Computed properties of TaV2Mo3 (I4/mmm)

This crystal was built from TaNb2Mo3 (P4/mmm) by rearranging the Nb and Ta atoms into a pattern of space group I4/mmm, then replacing Nb by V.

r2SCAN: meta-GGA DFT (our DFT code), gave the structure
HSE06: hybrid DFT (our DFT code), relaxed for itself
PBEsol: plane-wave DFT (our DFT code), relaxed for itself
PET-MAD-S 1.6: machine-learned potential, relaxed for itself

Computing times, on virtual CPUs of a shared Intel Xeon server
Method | k-points | One run
r2SCAN (our DFT code) | 8×8×8 | 2.6 min on 1 CPU
r2SCAN (VASP) | 8×8×8 | not given
PBEsol (our DFT code) | 8×8×8 | 2.1 min on 1 CPU
r2SCAN+SOC (our DFT code) | 8×8×8 | 8.5 min on 2 CPUs
HSE06 (our DFT code) | 8×8×8 | 91 s on 16 CPUs
PET-MAD-S 1.6 | n/a | under 1 s on 1 CPU
One run is the wall time to compute the 12-atom cell from scratch, at fixed geometry with those k-points, plus any analysis of its bands, orbitals and charges, which differs between methods.

HSE06 tends to make a metal's bands too wide and its moments too large, so a GGA is often nearer to measurement. The density of states is a broadened average over interpolated bands, and can be 20% or more from the value at the Fermi level itself.

Formation energy (eV/atom): r2SCAN gives −0.117, HSE06 gives −0.122, PBEsol gives −0.114, PET-MAD-S 1.6 gives −0.122
Volume per atom (Å³): r2SCAN gives 15.12, HSE06 gives 14.92, PBEsol gives 14.82, PET-MAD-S 1.6 gives 15.36
Bulk modulus (GPa): PBEsol gives 242, PET-MAD-S 1.6 gives 173
Density of states within 0.4 eV of E_F (states/eV per atom): r2SCAN gives 0.80, HSE06 gives 0.65, PBEsol gives 0.79
Shear modulus (GPa): PBEsol gives 76, PET-MAD-S 1.6 gives 64
Debye temperature from elasticity (K): PBEsol gives 365, PET-MAD-S 1.6 gives 334
Highest phonon at Γ (cm⁻¹): PBEsol gives 301, PET-MAD-S 1.6 gives 252

It has no band gap in r2SCAN, and the states at the Fermi level are mainly Mo d and V d. It has none in HSE06 either.

At 0 K, PBEsol finds no imaginary vibration at the zone centre.

Tetragonal, I4/mmm (No. 139), with a = 4.408 Å, c = 18.674 Å
V 2a (0, 0, 0), 2b (0, 0, 1/2), 4e (0, 0, 0.1659)
Ta 4e (0, 0, 0.3344)
Mo 8g (0, 1/2, 0.0808), 4d (0, 1/2, 1/4)